Relaxed structures: ZrTiH2

In ZrTiH2, every Ti atom was replaced by Ge, Sn or Hf. Each began in the structure of ZrTiH2, and the atoms and the lattice relaxed within its symmetry.

ZrHfH2 (Pmm2), held on the lattice of ZrTiH2, relaxed in PBE (VASP):
{"group": "Pmm2", "cell": {"a": 3.088, "b": 3.113, "c": 14.417}, "sites": [["H", "1a", 0, 0, 0.081], ["H", "1a", 0, 0, 0.2501], ["H", "1a", 0, 0, 0.4144], ["H", "1a", 0, 0, 0.5834], ["H", "1a", 0, 0, 0.7546], ["H", "1a", 0, 0, 0.9166], ["Hf", "1b", 0, 0.5, 0.8357], ["Hf", "1c", 0.5, 0, 0.3325], ["Hf", "1c", 0.5, 0, 0.9984], ["Zr", "1b", 0, 0.5, 0.1658], ["Zr", "1b", 0, 0.5, 0.4984], ["Zr", "1c", 0.5, 0, 0.6692]]}
